Crystal record: LaSc2Ni (P4/mmm)

The starting structure is a calculated one from the Alexandria database (agm003181807).

How was it computed?
Our DFT code relaxed the cell in r2SCAN, with our DFT code's soft PAW datasets, plane waves to 500 eV, Gaussian smearing of 0.1 eV. That geometry also served for the hybrid HSE06 (our DFT code). A copy was also relaxed with PBEsol (our DFT code) and the machine-learned potential SevenNet-l3i5.

Computing times, on virtual CPUs of a shared AMD EPYC server
Method | k-points | One run
r2SCAN (our DFT code) | 13×13×5 | 31 s on 1 CPU
r2SCAN (VASP) | 13×13×5 | not given
PBEsol (our DFT code) | 13×13×5 | 22 s on 1 CPU
mBEEF (VASP) | 13×13×5 | not given
r2SCAN (our DFT code, second run) | 13×13×5 | 23 s on 1 CPU
HSE06 (our DFT code) | 12×12×5 | 67 s on 6 CPUs
SevenNet-l3i5 | n/a | under 1 s on 1 CPU
One run is the wall time to compute the 4-atom cell from scratch, at fixed geometry with those k-points, plus any analysis of its bands, orbitals and charges, which differs between methods.

The properties listed below are for a state with no moment on Ni. HSE06 tends to make a metal's bands too wide and its moments too large, so a GGA is often nearer to measurement. The density of states is a broadened average over interpolated bands, and can be 20% or more from the value at the Fermi level itself.

Where are the atoms?
Tetragonal, P4/mmm (No. 123), with a = 3.262 Å, c = 8.591 Å
Sc 2h (1/2, 1/2, 0.328)
Ni 1b (0, 0, 1/2)
La 1a (0, 0, 0)

What is known of its stability?
At 0 K, PBEsol finds no imaginary vibration at the zone centre, though SevenNet-l3i5 finds it unstable against strain.

What does the calculation predict?
Formation energy (eV/atom): r2SCAN gives −0.188, PBEsol gives −0.198, SevenNet-l3i5 gives −0.174
Volume per atom (Å³): r2SCAN gives 22.85, PBEsol gives 21.75, SevenNet-l3i5 gives 22.66
Bulk modulus (GPa): PBEsol gives 60
Density of states at E_F (states/eV per atom): r2SCAN gives 1.11, HSE06 gives 0.89, PBEsol gives 1.13
Shear modulus (GPa): PBEsol gives 30
Debye temperature from elasticity (K): PBEsol gives 279
Highest phonon at Γ (cm⁻¹): PBEsol gives 236, SevenNet-l3i5 gives 194

It has no band gap in r2SCAN, and the states at the Fermi level are mainly Sc d and La d. It has none in HSE06 either. LDA in the program GPAW has no result, as it didn't converge within the allowed steps.